Crystal record: Cd3SnS2Te2 (P4/mmm)

This crystal was modelled from Pb3SnS2Te2 (P4/mmm; itself made from Pb3SnTe4 by substitution) by replacing Pb by Cd.

r2SCAN: meta-GGA DFT (VASP), gave the structure
PBEsol: plane-wave DFT (VASP), relaxed for itself
MACE-MPA-0: machine-learned potential, relaxed for itself

Computing times, on virtual CPUs of a shared server
Method | k-points | One run
r2SCAN (VASP) | 8×8×3 | 5.3 min on 2 CPUs
PBEsol (VASP) | 8×8×3 | 1.8 min on 1 CPU
MACE-MPA-0 | n/a | under 1 s on 1 CPU
One run is the wall time to compute the 8-atom cell from scratch, at fixed geometry with those k-points, plus any analysis of its bands, orbitals and charges, which differs between methods.

A machine-learned potential finds that this structure, once disturbed, distorts and gains at least 104 meV per atom. The density of states is a broadened average over interpolated bands, and can be 20% or more from the value at the Fermi level itself. In a related crystal, the density of states at E_F still moved on a denser k-mesh. The formation energy's elemental references include the S8 molecule.

Property | r2SCAN | PBEsol | MACE-MPA-0
Formation energy (eV/atom) | −0.395 | −0.289 | −0.301
Volume per atom (Å³) | 25.48 | 24.63 | 26.12
Density of states at E_F (states/eV per atom) | 0.15 | 0.22 | n/a

It has no band gap in r2SCAN.

At 0 K, MACE-MPA-0 finds it unstable, with imaginary vibration at the zone centre (down to 90i cm⁻¹).

{"space_group": "P4/mmm (No. 123)", "abc_angstrom": [4.221, 4.221, 11.44], "angles": [90, 90, 90], "sites": [["S", "2g", 0, 0, 0.2522], ["Sn", "1a", 0, 0, 0], ["Te", "1c", 0.5, 0.5, 0], ["Te", "1d", 0.5, 0.5, 0.5], ["Cd", "2h", 0.5, 0.5, 0.2516], ["Cd", "1b", 0, 0, 0.5]]}